Relaxed structures: PdAu7

One point defect at a time was put into PdAu7: Pd vacancy; Pd interstitial. The perfect cell has 32 atoms. Its lattice was held, and the atoms relaxed.

PdAu7 (Fm-3m), relaxed in r2SCAN+SOC:
{"group": "Fm-3m", "cell": {"a": 8.164}, "sites": [["Au", "4b", 0, 0, 0.5], ["Au", "24d", 0, 0.25, 0.25], ["Pd", "4a", 0, 0, 0]]}

A neutral Pd vacancy in PdAu7 (Fm-3m), 32-atom cell, relaxed in r2SCAN:
{"group": "Pm-3m", "cell": {"a": 8.19}, "sites": [["Au", "1b", 0.5, 0.5, 0.5], ["Au", "3d", 0, 0, 0.5], ["Au", "12i", 0, 0.2473, 0.2473], ["Au", "12j", 0.2495, 0.2495, 0.5], ["Pd", "3c", 0, 0.5, 0.5]]}

A neutral Pd vacancy in PdAu7 (Fm-3m), 32-atom cell, relaxed in PBEsol:
{"group": "Pm-3m", "cell": {"a": 8.105}, "sites": [["Au", "1b", 0.5, 0.5, 0.5], ["Au", "3d", 0, 0, 0.5], ["Au", "12i", 0, 0.2474, 0.2474], ["Au", "12j", 0.2495, 0.2495, 0.5], ["Pd", "3c", 0, 0.5, 0.5]]}

A neutral Pd interstitial in PdAu7 (Fm-3m), 32-atom cell, relaxed in r2SCAN:
{"group": "P4mm", "cell": {"a": 8.19, "c": 8.19}, "sites": [["Au", "1a", 0, 0, 0.5089], ["Au", "1b", 0.5, 0.5, 0.5369], ["Au", "2c", 0, 0.5, 0.9878], ["Au", "4d", 0.2517, 0.2517, 0.4985], ["Au", "4d", 0.2598, 0.2598, 0.0073], ["Au", "4e", 0, 0.2337, 0.2477], ["Au", "4e", 0, 0.2432, 0.7548], ["Au", "4f", 0.1949, 0.5, 0.2603], ["Au", "4f", 0.233, 0.5, 0.7457], ["Pd", "1a", 0, 0, 0.9944], ["Pd", "1b", 0.5, 0.5, 0.2173], ["Pd", "1b", 0.5, 0.5, 0.9214], ["Pd", "2c", 0, 0.5, 0.5191]]}

A neutral Pd interstitial in PdAu7 (Fm-3m), 32-atom cell, relaxed in PBEsol:
{"group": "P4mm", "cell": {"a": 8.105, "c": 8.105}, "sites": [["Au", "1a", 0, 0, 0.5088], ["Au", "1b", 0.5, 0.5, 0.5229], ["Au", "2c", 0, 0.5, 0.9941], ["Au", "4d", 0.2482, 0.2482, 0.502], ["Au", "4d", 0.2612, 0.2612, 0.0075], ["Au", "4e", 0, 0.2362, 0.2476], ["Au", "4e", 0, 0.2435, 0.7589], ["Au", "4f", 0.2012, 0.5, 0.2663], ["Au", "4f", 0.2302, 0.5, 0.7427], ["Pd", "1a", 0, 0, 0.9982], ["Pd", "1b", 0.5, 0.5, 0.1936], ["Pd", "1b", 0.5, 0.5, 0.9043], ["Pd", "2c", 0, 0.5, 0.517]]}

A neutral Pd interstitial in PdAu7 (Fm-3m), 32-atom cell, relaxed in r2SCAN+SOC:
{"group": "P4mm", "cell": {"a": 8.164, "c": 8.164}, "sites": [["Au", "1a", 0, 0, 0.5091], ["Au", "1b", 0.5, 0.5, 0.5406], ["Au", "2c", 0, 0.5, 0.9865], ["Au", "4d", 0.2525, 0.2525, 0.4981], ["Au", "4d", 0.258, 0.258, 0.0064], ["Au", "4e", 0, 0.2336, 0.2488], ["Au", "4e", 0, 0.2433, 0.7536], ["Au", "4f", 0.1941, 0.5, 0.2579], ["Au", "4f", 0.2334, 0.5, 0.7467], ["Pd", "1a", 0, 0, 0.9943], ["Pd", "1b", 0.5, 0.5, 0.2234], ["Pd", "1b", 0.5, 0.5, 0.9259], ["Pd", "2c", 0, 0.5, 0.5186]]}
